Computed properties of TaVMn4Ga2 (I4/mmm)

This crystal was built from TaMn2Ga (P4/mmm) by replacing 50% of the Ta by V in an ordered pattern.

r2SCAN: meta-GGA DFT (our DFT code), gave the structure
PET-OMat-S: machine-learned potential, relaxed for itself

Computing times, on virtual CPUs of a shared AMD EPYC server
Method | k-points | One run
r2SCAN (our DFT code) | 9×9×9 | 2.9 min on 1 CPU
MS0 (VASP) | 9×9×9 | not given
r2SCAN+rVV10 (our DFT code) | 9×9×9 | 1.8 min on 1 CPU
PET-OMat-S | n/a | under 1 s on 1 CPU
PBEsol+DMFT (w2dynamics) | 10×10×10 | not given
One run is the wall time to compute the 8-atom cell from scratch, at fixed geometry with those k-points, plus any analysis of its bands, orbitals and charges, which differs between methods. DMFT's k-points and times are for primitive cells, which can have fewer atoms, and one run covers its bands and all the iterations of its loop.

r2SCAN tends to overstate a metal's moments. The formation energy's elemental references include antiferromagnetic fcc Mn. Bulk TaVMn4Ga2 was computed with parallel spins. At its relaxed geometry under PBEsol, one antiparallel start ends about 55 meV per magnetic atom higher, and no other order was tried. That test may not hold for r2SCAN, which finds much larger moments.

The crystal is tetragonal, I4/mmm (No. 139), with a = 5.985 Å, c = 6.320 Å. Its sites are Mn 8f (1/4, 1/4, 1/4); Ga 4c (0, 1/2, 0); V 2a (0, 0, 0); Ta 2b (0, 0, 1/2).

At 0 K, r2SCAN finds no imaginary vibration at the zone centre.

Property | Method and value
Formation energy (eV/atom) | PET-OMat-S gives −0.216
Volume per atom (Å³) | PET-OMat-S gives 13.15
Bulk modulus (GPa) | PET-OMat-S gives 146

The hybrid HSE06 in our DFT code has no result, as its electronic state failed the program's own checks. Dynamical mean-field theory (PBEsol+DMFT in w2dynamics; U = 6 eV and J = 0.76 eV on Mn d; U = 4.9 eV and J = 0.64 eV on V d) describes the paramagnet at 600 K. Such results depend on U and J. The paramagnet is a metal whose quasiparticles are damped, so its mass enhancement is rough. It has a mass enhancement of 3.1 and unscreened d moments of up to 1.5 μB.